Relaxed structures: YCuO2

In YCuO2, one Cu atom in 8 was replaced by Co or Zn. All runs used one cell of 32 atoms, in which the atoms and the lattice relaxed.

Co substituting for Cu in YCuO2 (P63/mmc), 1 in 8, spin-polarized, relaxed in HSE06 (VASP):
{"group": "P-6m2", "cell": {"a": 7.055, "c": 11.383}, "sites": [["Co", "1a", 0, 0, 0], ["Cu", "1f", "2/3", "1/3", 0.5], ["Cu", "3j", 0.0014, 0.5007, 0], ["Cu", "3k", 0.1653, 0.3305, 0.5], ["O", "2g", 0, 0, 0.1579], ["O", "2i", "2/3", "1/3", 0.3397], ["O", "6n", 0.0006, 0.5003, 0.1607], ["O", "6n", 0.1658, 0.3316, 0.3397], ["Y", "2h", "1/3", "2/3", 0.2504], ["Y", "6n", 0.3345, 0.1673, 0.2495]]}

Co substituting for Cu in YCuO2 (P63/mmc), 1 in 8, spin-polarized, relaxed in PBEsol (VASP):
{"group": "P-6m2", "cell": {"a": 7.038, "c": 11.237}, "sites": [["Co", "1a", 0, 0, 0], ["Cu", "1f", "2/3", "1/3", 0.5], ["Cu", "3j", 0.5003, 0.0006, 0], ["Cu", "3k", 0.1648, 0.3296, 0.5], ["O", "2g", 0, 0, 0.1567], ["O", "2i", "2/3", "1/3", 0.3393], ["O", "6n", 0.001, 0.5005, 0.1611], ["O", "6n", 0.1655, 0.331, 0.3393], ["Y", "2h", "1/3", "2/3", 0.2508], ["Y", "6n", 0.3349, 0.1675, 0.2488]]}

Co substituting for Cu in YCuO2 (P63/mmc), 1 in 8, spin-polarized, relaxed in r2SCAN (VASP):
{"group": "P-6m2", "cell": {"a": 7.073, "c": 11.335}, "sites": [["Co", "1a", 0, 0, 0], ["Cu", "1f", "2/3", "1/3", 0.5], ["Cu", "3j", 0.0011, 0.5006, 0], ["Cu", "3k", 0.1641, 0.3281, 0.5], ["O", "2g", 0, 0, 0.1573], ["O", "2i", "2/3", "1/3", 0.3397], ["O", "6n", 0.0009, 0.5005, 0.1606], ["O", "6n", 0.1655, 0.3311, 0.3398], ["Y", "2h", "1/3", "2/3", 0.2509], ["Y", "6n", 0.3347, 0.1673, 0.2491]]}

Zn substituting for Cu in YCuO2 (P63/mmc), 1 in 8, spin-polarized, relaxed in HSE06 (VASP):
{"group": "P-6m2", "cell": {"a": 7.041, "c": 11.499}, "sites": [["Cu", "1f", "2/3", "1/3", 0.5], ["Cu", "3j", 0.5034, 0.0067, 0], ["Cu", "3k", 0.1701, 0.3402, 0.5], ["O", "2g", 0, 0, 0.1677], ["O", "2i", "2/3", "1/3", 0.3421], ["O", "6n", 0.1689, 0.3377, 0.341], ["O", "6n", 0.5016, 0.0033, 0.1602], ["Y", "2h", "1/3", "2/3", 0.2465], ["Y", "6n", 0.3346, 0.1673, 0.2537], ["Zn", "1a", 0, 0, 0]]}

Zn substituting for Cu in YCuO2 (P63/mmc), 1 in 8, spin-polarized, relaxed in PBEsol (VASP):
{"group": "P-6m2", "cell": {"a": 7.016, "c": 11.379}, "sites": [["Cu", "1f", "2/3", "1/3", 0.5], ["Cu", "3j", 0.5052, 0.0104, 0], ["Cu", "3k", 0.1721, 0.3442, 0.5], ["O", "2g", 0, 0, 0.1675], ["O", "2i", "2/3", "1/3", 0.3422], ["O", "6n", 0.1696, 0.3393, 0.3409], ["O", "6n", 0.5024, 0.0049, 0.16], ["Y", "2h", "1/3", "2/3", 0.2442], ["Y", "6n", 0.3345, 0.1673, 0.2546], ["Zn", "1a", 0, 0, 0]]}

Zn substituting for Cu in YCuO2 (P63/mmc), 1 in 8, spin-polarized, relaxed in r2SCAN (VASP):
{"group": "P-6m2", "cell": {"a": 7.056, "c": 11.458}, "sites": [["Cu", "1f", "2/3", "1/3", 0.5], ["Cu", "3j", 0.5045, 0.009, 0], ["Cu", "3k", 0.1714, 0.3428, 0.5], ["O", "2g", 0, 0, 0.1669], ["O", "2i", "2/3", "1/3", 0.3423], ["O", "6n", 0.1693, 0.3385, 0.3411], ["O", "6n", 0.5021, 0.0042, 0.1599], ["Y", "2h", "1/3", "2/3", 0.2452], ["Y", "6n", 0.3345, 0.1672, 0.2541], ["Zn", "1a", 0, 0, 0]]}
